Relaxed structures: GaSb

In GaSb, one Ga atom in 16 was replaced by Mg, Cd or Pb. All runs used one cell of 32 atoms, in which the atoms and the lattice relaxed.

Mg substituting for Ga in GaSb (F-43m), 1 in 16, relaxed in PBE (GPAW):
{"group": "I-43m", "cell": {"a": 12.451}, "sites": [["Ga", "6b", 0, 0, 0.5], ["Ga", "24g", 0.0026, 0.2512, 0.7488], ["Mg", "2a", 0, 0, 0], ["Sb", "8c", 0.1286, 0.1286, 0.8714], ["Sb", "24g", 0.1237, 0.1237, 0.3739]]}

Cd substituting for Ga in GaSb (F-43m), 1 in 16, relaxed in PBE (GPAW):
{"group": "I-43m", "cell": {"a": 12.456}, "sites": [["Cd", "2a", 0, 0, 0], ["Ga", "6b", 0, 0, 0.5], ["Ga", "24g", 0.0021, 0.2512, 0.7488], ["Sb", "8c", 0.1289, 0.1289, 0.8711], ["Sb", "24g", 0.1237, 0.1237, 0.374]]}
